Tetragonal ZrPd6Ga from first principles

The starting structure is a calculated one from the Alexandria database (agm005765477).

Structure relaxed by r2SCAN in our DFT code. Relaxed separately: the hybrid HSE06 (our DFT code), PBEsol (our DFT code) and the machine-learned potential PET-MAD-S 1.6.

Computing times, on virtual CPUs of a shared AMD EPYC server
Method | k-points | One run
r2SCAN (our DFT code) | 10×10×5 | 56 s on 1 CPU
r2SCAN (VASP) | 10×10×5 | not given
PBEsol (our DFT code) | 10×10×5 | 34 s on 1 CPU
r2SCAN+D3(BJ) (our DFT code) | 10×10×5 | 40 s on 1 CPU
TM (VASP) | 10×10×5 | not given
HSE06 (our DFT code) | 8×8×4 | 1.8 min on 6 CPUs
PET-MAD-S 1.6 | n/a | under 1 s on 1 CPU
One run is the wall time to compute the 8-atom cell from scratch, at fixed geometry with those k-points, plus any analysis of its bands, orbitals and charges, which differs between methods.

HSE06 tends to make a metal's bands too wide and its moments too large, so a GGA is often nearer to measurement. The density of states is a broadened average over interpolated bands, and can be 20% or more from the value at the Fermi level itself.

The crystal is tetragonal (P4/mmm). Its primitive cell in extended XYZ format, in Å:
8
Lattice="3.9679 0 0 0 3.9679 0 0 0 7.7973" pbc="T T T"
Ga 0 0 3.899
Zr 0 0 0
Pd 1.984 1.984 0
Pd 1.984 1.984 3.899
Pd 0 1.984 1.996
Pd 0 1.984 5.801
Pd 1.984 0 1.996
Pd 1.984 0 5.801

Property | r2SCAN | HSE06 | PBEsol | PET-MAD-S 1.6
Formation energy (eV/atom) | −0.697 | −0.858 | −0.703 | −0.692
Volume per atom (Å³) | 15.35 | 15.33 | 15.02 | 15.41
Bulk modulus (GPa) | n/a | n/a | 191 | 152
Density of states at E_F (states/eV per atom) | 0.32 | 0.17 | 0.41 | n/a
Shear modulus (GPa) | n/a | n/a | 73 | 68
Debye temperature from elasticity (K) | n/a | n/a | 348 | 337
Highest phonon at Γ (cm⁻¹) | n/a | n/a | 215 | 203

It has no band gap in r2SCAN, and the states at the Fermi level are mainly Pd d. It has none in HSE06 either.

At 0 K, PBEsol finds no imaginary vibration at the zone centre.